Relaxed structures: BVO4

A uniaxial stress strained BVO4 along [110]. Positive strain is tensile. Indices refer to the conventional cell of the ordered crystal (I-4). The atoms and the rest of the lattice relaxed, so that the only stress is the imposed one.

BVO4 (I-4), relaxed in PBEsol (VASP):
{"group": "I-4", "cell": {"a": 4.991, "c": 7.264}, "sites": [["B", "2c", 0, 0.5, 0.25], ["O", "8g", 0.0691, 0.2708, 0.1344], ["V", "2a", 0, 0, 0]]}

BVO4 (I-4), relaxed in vdW-DF (SIESTA):
{"group": "I-4", "cell": {"a": 4.806, "c": 7.335}, "sites": [["B", "2c", 0, 0.5, 0.25], ["O", "8g", 0.1151, 0.274, 0.1338], ["V", "2a", 0, 0, 0]]}

BVO4 (I-4), -0.8% uniaxial strain along [110], relaxed in PBEsol (VASP):
{"group": "C2", "cell": {"a": 6.99, "b": 7.276, "c": 4.959, "beta": 134.81}, "sites": [["B", "2b", 0, 0.25, 0.5], ["O", "4c", 0.0743, 0.1345, 0.8029], ["O", "4c", 0.2293, 0.3656, 0.6547], ["V", "2a", 0, 0.9999, 0]]}

BVO4 (I-4), -0.8% uniaxial strain along [110], relaxed in vdW-DF (SIESTA):
{"group": "C2", "cell": {"a": 6.748, "b": 7.346, "c": 4.785, "beta": 134.83}, "sites": [["B", "2b", 0, 0.25, 0.5], ["O", "4c", 0.1174, 0.1339, 0.8429], ["O", "4c", 0.2264, 0.3661, 0.6087], ["V", "2a", 0, 0.9999, 0]]}

BVO4 (I-4), +0.8% uniaxial strain along [110], relaxed in PBEsol (VASP):
{"group": "C2", "cell": {"a": 7.066, "b": 7.253, "c": 5.009, "beta": 134.85}, "sites": [["B", "2b", 0, 0.75, 0.5], ["O", "4c", 0.0662, 0.8656, 0.7953], ["O", "4c", 0.2296, 0.6344, 0.6631], ["V", "2a", 0, 0.0001, 0]]}

BVO4 (I-4), +0.8% uniaxial strain along [110], relaxed in vdW-DF (SIESTA):
{"group": "C2", "cell": {"a": 6.819, "b": 7.321, "c": 4.835, "beta": 134.84}, "sites": [["B", "2b", 0, 0.75, 0.5], ["O", "4c", 0.1116, 0.8662, 0.8374], ["O", "4c", 0.2267, 0.6338, 0.6149], ["V", "2a", 0, 0.0001, 0]]}

BVO4 (I-4), +1.6% uniaxial strain along [110], relaxed in PBEsol (VASP):
{"group": "C2", "cell": {"a": 7.106, "b": 7.253, "c": 5.043, "beta": 134.78}, "sites": [["B", "2b", 0, 0.75, 0.5], ["O", "4c", 0.0585, 0.8655, 0.7878], ["O", "4c", 0.2299, 0.6344, 0.6712], ["V", "2a", 0, 0.0001, 0]]}

BVO4 (I-4), +1.6% uniaxial strain along [110], relaxed in vdW-DF (SIESTA):
{"group": "C2", "cell": {"a": 6.831, "b": 7.308, "c": 4.858, "beta": 134.65}, "sites": [["B", "2b", 0, 0.7499, 0.5], ["O", "4c", 0.1086, 0.8662, 0.8341], ["O", "4c", 0.2273, 0.6337, 0.6181], ["V", "2a", 0, 0.0002, 0]]}

BVO4 (I-4), +1.6% uniaxial strain along [110], other dimensions held, relaxed in PBEsol (VASP):
{"group": "C2", "cell": {"a": 7.047, "b": 7.261, "c": 5.023, "beta": 134.55}, "sites": [["B", "2b", 0, 0.75, 0.5], ["O", "4c", 0.0628, 0.8656, 0.3326], ["O", "4c", 0.2288, 0.6345, 0.791], ["V", "2a", 0, 0.9998, 0]]}

BVO4 (I-4), +1.6% uniaxial strain along [110], other dimensions held, relaxed in vdW-DF (SIESTA):
{"group": "C2", "cell": {"a": 6.803, "b": 7.334, "c": 4.849, "beta": 134.55}, "sites": [["B", "2b", 0, 0.7501, 0.5], ["O", "4c", 0.1098, 0.8662, 0.382], ["O", "4c", 0.2253, 0.6339, 0.8343], ["V", "2a", 0, 0.9997, 0]]}
